Relaxed structures: HfO2

A uniaxial stress strained HfO2 along [010]. Positive strain is tensile. The atoms and the rest of the lattice relaxed, so that the only stress is the imposed one.

HfO2 (Pca21), -2.4% uniaxial strain along [010], relaxed in PBEsol (ABINIT):
{"group": "Pca2_1", "cell": {"a": 5.249, "b": 4.878, "c": 5.052}, "sites": [["Hf", "4a", 0.0349, 0.2695, 0.2429], ["O", "4a", 0.1305, 0.0741, 0.8766], ["O", "4a", 0.2345, 0.5442, 0.4936]]}

HfO2 (Pca21), -2.4% uniaxial strain along [010], other dimensions held, relaxed in PBEsol (ABINIT):
{"group": "Pca2_1", "cell": {"a": 5.208, "b": 4.878, "c": 5.022}, "sites": [["Hf", "4a", 0.0345, 0.2697, 0.2442], ["O", "4a", 0.1287, 0.0766, 0.8746], ["O", "4a", 0.237, 0.5456, 0.4942]]}
